Orthorhombic HfTiZr6 from first principles

HfTiZr6 was derived from HfTiNb6 (Cmmm) by replacing Nb by Zr.

The DFT code relaxed the cell in PBEsol, with the DFT code's soft PAW datasets, plane waves to 420 eV, Gaussian smearing of 0.1 eV. A copy was also relaxed with the hybrid HSE06 and r2SCAN.

Computing times, on virtual CPUs of a shared AMD EPYC server
Method | k-points | One run
PBEsol | 7×7×8 | 71 s on 1 CPU
r2SCAN | 7×7×8 | 2 min on 1 CPU
HSE06 | 6×6×7 | 88 s on 8 CPUs
PBEsol+DMFT (w2dynamics) | 8×6×6 | not given
One run is the wall time to compute the 8-atom cell from scratch, at fixed geometry with those k-points, plus any analysis of its bands, orbitals and charges, which differs between methods. DMFT's k-points and times are for primitive cells, which can have fewer atoms, and one run covers its bands and all the iterations of its loop.

A machine-learned potential finds that this structure, once disturbed, distorts and gains at least 57 meV per atom. PBEsol: This metal's shear constants change too much with the k-mesh or smearing to give. HSE06 tends to make a metal's bands too wide and its moments too large, so a GGA is often nearer to measurement. The density of states is a broadened average over interpolated bands, and can be 20% or more from the value at the Fermi level itself.

Orthorhombic, Cmmm (No. 65), with a = 6.994 Å, b = 9.990 Å, c = 4.869 Å
Ti 2b (0, 1/2, 0)
Zr 4e (1/4, 1/4, 0), 4h (0.287, 0, 1/2), 4j (0, 0.218, 1/2)
Hf 2a (0, 0, 0)

At 0 K, PBEsol finds it unstable, with imaginary vibration at the zone centre (down to 106i cm⁻¹). In PBEsol it is unstable against its elements.

Property | PBEsol | HSE06 | r2SCAN
Formation energy (eV/atom) | 0.079 | 0.168 | 0.112
Volume per atom (Å³) | 21.26 | 22.39 | 22.24
Bulk modulus (GPa) | 97 | n/a | n/a
Density of states at E_F (states/eV per atom) | 1.57 | 1.16 | 1.53
Highest phonon at Γ (cm⁻¹) | 193 | n/a | n/a

It has no band gap in PBEsol. It has none in HSE06 either. The machine-learned potential MACE-MPA-0 has no result, as it relaxes the crystal to another structure. Dynamical mean-field theory (PBEsol+DMFT in w2dynamics; U = 3.7 eV and J = 0.57 eV on Ti d) describes the paramagnet at 600 K. Such results depend on U and J. The paramagnet is a Fermi liquid. It has a mass enhancement of 1.1 and no large unscreened d moment.